Relaxed structures: N2O

In N2O, every N atom was replaced by P or As. Each began in the structure of N2O, and the atoms and the lattice relaxed within its symmetry.

N2O (Pnma), relaxed in LDA (VASP):
{"group": "Pnma", "cell": {"a": 5.592, "b": 5.254, "c": 5.253}, "sites": [["N", "4c", 0.1314, 0.25, 0.8784], ["N", "4c", 0.1357, 0.25, 0.0941], ["O", "4c", 0.139, 0.25, 0.3199]]}

N2O (Pnma), relaxed in r2SCAN+D4 (our DFT code):
{"group": "Pnma", "cell": {"a": 5.962, "b": 5.584, "c": 5.489}, "sites": [["N", "4c", 0.1286, 0.25, 0.894], ["N", "4c", 0.1328, 0.25, 0.0989], ["O", "4c", 0.1358, 0.25, 0.314]]}

N2O (Pnma), relaxed in HSE06+D3(BJ) (our DFT code):
{"group": "Pnma", "cell": {"a": 6.169, "b": 5.909, "c": 5.592}, "sites": [["N", "4c", 0.1394, 0.25, 0.893], ["N", "4c", 0.1503, 0.25, 0.0922], ["O", "4c", 0.1608, 0.25, 0.3019]]}

P2O (Pnma), unstable to distortion according to a learned potential, relaxed in r2SCAN+D3(BJ) (our DFT code) (doubtful):
{"group": "Pnma", "cell": {"a": 4.572, "b": 6.426, "c": 6.056}, "sites": [["O", "4c", 0.2196, 0.75, 0.803], ["P", "4c", 0.0989, 0.25, 0.0685], ["P", "4c", 0.101, 0.75, 0.2685]]}

P2O (Pnma), unstable to distortion according to a learned potential, relaxed in rVV10 (our DFT code):
{"group": "Pnma", "cell": {"a": 4.654, "b": 6.685, "c": 6.18}, "sites": [["O", "4c", 0.2288, 0.75, 0.8073], ["P", "4c", 0.0952, 0.25, 0.0695], ["P", "4c", 0.0982, 0.75, 0.2734]]}

P2O (Pnma), unstable to distortion according to a learned potential, relaxed in LDA (VASP):
{"group": "Pnma", "cell": {"a": 4.575, "b": 6.09, "c": 6.079}, "sites": [["O", "4c", 0.2326, 0.75, 0.8069], ["P", "4c", 0.0874, 0.25, 0.0716], ["P", "4c", 0.1045, 0.75, 0.2707]]}

P2O (Pnma), unstable to distortion according to a learned potential, relaxed in r2SCAN+D4 (our DFT code):
{"group": "Pnma", "cell": {"a": 4.576, "b": 6.468, "c": 6.059}, "sites": [["O", "4c", 0.2196, 0.75, 0.8028], ["P", "4c", 0.0988, 0.25, 0.0684], ["P", "4c", 0.1013, 0.75, 0.2685]]}

P2O (Pnma), unstable to distortion according to a learned potential, relaxed in HSE06+D3(BJ) (our DFT code):
{"group": "Pnma", "cell": {"a": 4.544, "b": 6.124, "c": 6.005}, "sites": [["O", "4c", 0.228, 0.75, 0.803], ["P", "4c", 0.0898, 0.25, 0.0693], ["P", "4c", 0.1085, 0.75, 0.269]]}
